Tetragonal Sc2AlGaSb4 from first principles

Sc2AlGaSb4 was derived from ScGaN2 (P4/mmm; itself made from ScN by substitution) by making a 1 + 1 superlattice of Ga and Al (001) planes, then replacing N by Sb.

Method
PBE: plane-wave DFT (VASP), gave the structure
PET-MAD-S 1.6: machine-learned potential, relaxed for itself

Computing times, on virtual CPUs of a shared server
Method | k-points | One run
PBE (VASP) | 10×10×4 | 3.1 min on 2 CPUs
MS2 (VASP) | 10×10×4 | 7.6 min on 4 CPUs
HSE06 (VASP) | 5×5×2 | 10 min on 12 CPUs
PET-MAD-S 1.6 | n/a | under 1 s on 1 CPU
One run is the wall time to compute the 8-atom cell from scratch, at fixed geometry with those k-points, plus any analysis of its bands, orbitals and charges, which differs between methods.

A machine-learned potential finds that this structure, once disturbed, distorts and gains at least 53 meV per atom. The density of states is a broadened average over interpolated bands, and can be 20% or more from the value at the Fermi level itself.

Structure
The crystal is tetragonal (P4/mmm). Its primitive cell in POSCAR format:
Sc2AlGaSb4
1.0
4.1056 0 0
0 4.1056 0
0 0 12.0863
Sb Sc Al Ga
4 2 1 1
Direct
0 0 0.2405
0 0 0.7595
0.5 0.5 0
0.5 0.5 0.5
0.5 0.5 0.252
0.5 0.5 0.748
0 0 0
0 0 0.5

Properties
Property | PBE | PET-MAD-S 1.6
Formation energy (eV/atom) | −0.368 | −0.463
Volume per atom (Å³) | 25.47 | 25.12
Bulk modulus (GPa) | n/a | 64
Density of states at E_F (states/eV per atom) | 0.51 | n/a

It has no band gap in PBE, and the states at the Fermi level are mainly Sb p and Sc d.

Stability
At 0 K, PET-MAD-S 1.6 finds it unstable, with imaginary vibration at the zone centre (down to 41i cm⁻¹).